Relaxed structures: CdZn5Se3Te3

In CdZn5Se3Te3, one Se atom in 9 (site 1 of 3) was replaced by Cl, Br or Bi. All runs used one cell of 36 atoms, in which the atoms and the lattice relaxed.

Cl substituting for Se (site 1 of 3) in CdZn5Se3Te3 (P3m1), 1 in 9, relaxed in PBEsol:
36
Lattice="6.3135 3.6462 -0.0006 6.3125 -3.6445 -0.0013 0.0031 -0.0018 -20.6474" pbc="T T T"
Zn 4.214 -2.433 -20.354
Zn 2.115 1.209 -20.392
Zn 6.318 1.212 -20.354
Se 4.209 -2.428 -17.915
Cl 2.131 1.199 -17.946
Se 6.311 1.213 -17.915
Zn 4.337 -0.074 -17.149
Zn 8.419 0.161 -17.145
Zn 6.175 3.564 -17.145
Te 6.323 -3.639 -14.536
Te 4.199 0.005 -14.537
Te 8.417 -0.012 -14.536
Zn 4.208 -2.43 -13.59
Zn 2.106 1.214 -13.567
Zn 6.313 1.215 -13.59
Se 4.209 -2.43 -11.156
Se 6.313 1.215 -11.156
Se 8.417 -2.43 -11.144
Zn 4.214 -0.003 -10.434
Zn 8.418 0.006 -10.435
Zn 6.309 3.642 -10.435
Se 4.212 -0.002 -7.981
Se 8.419 0.001 -7.983
Se 6.314 3.643 -7.983
Zn 2.106 1.214 -7.322
Zn 6.315 1.215 -7.307
Zn 10.523 1.214 -7.307
Te 2.105 1.215 -4.675
Te 6.316 1.215 -4.658
Te 10.523 1.213 -4.659
Cd 0.009 0.003 -3.419
Cd 4.204 0.003 -3.426
Cd 8.419 -0.009 -3.42
Te 0.003 -0.002 -0.617
Te 4.215 -0.004 -0.626
Te 8.42 -0.001 -0.618

Br substituting for Se (site 1 of 3) in CdZn5Se3Te3 (P3m1), 1 in 9, relaxed in PBEsol:
{"group": "P31m", "cell": {"a": 7.304, "c": 20.697}, "sites": [["Br", "1a", 0, 0, 0.8672], ["Cd", "3c", 0, 0.6663, 0.1665], ["Se", "1a", 0, 0, 0.5395], ["Se", "2b", "1/3", "2/3", 0.5388], ["Se", "2b", "1/3", "2/3", 0.8673], ["Se", "3c", 0, 0.667, 0.3863], ["Te", "1a", 0, 0, 0.2258], ["Te", "2b", "1/3", "2/3", 0.2262], ["Te", "3c", 0, 0.6638, 0.0309], ["Te", "3c", 0, 0.6665, 0.7024], ["Zn", "1a", 0, 0, 0.354], ["Zn", "1a", 0, 0, 0.6569], ["Zn", "1a", 0, 0, 0.9929], ["Zn", "2b", "1/3", "2/3", 0.3544], ["Zn", "2b", "1/3", "2/3", 0.656], ["Zn", "2b", "1/3", "2/3", 0.9855], ["Zn", "3c", 0, 0.6375, 0.8281], ["Zn", "3c", 0, 0.6668, 0.505]]}

Bi substituting for Se (site 1 of 3) in CdZn5Se3Te3 (P3m1), 1 in 9, relaxed in PBEsol:
{"group": "P31m", "cell": {"a": 7.229, "c": 20.952}, "sites": [["Bi", "1a", 0, 0, 0.1338], ["Cd", "3c", 0, 0.3389, 0.8353], ["Se", "1a", 0, 0, 0.4583], ["Se", "2b", "1/3", "2/3", 0.1331], ["Se", "2b", "1/3", "2/3", 0.4627], ["Se", "3c", 0, 0.3313, 0.6127], ["Te", "1a", 0, 0, 0.7748], ["Te", "2b", "1/3", "2/3", 0.7708], ["Te", "3c", 0, 0.3379, 0.9664], ["Te", "3c", 0, 0.3394, 0.2979], ["Zn", "1a", 0, 0, 0.01], ["Zn", "1a", 0, 0, 0.34], ["Zn", "1a", 0, 0, 0.6487], ["Zn", "2b", "1/3", "2/3", 0.0164], ["Zn", "2b", "1/3", "2/3", 0.3463], ["Zn", "2b", "1/3", "2/3", 0.645], ["Zn", "3c", 0, 0.3303, 0.4951], ["Zn", "3c", 0, 0.3507, 0.1712]]}
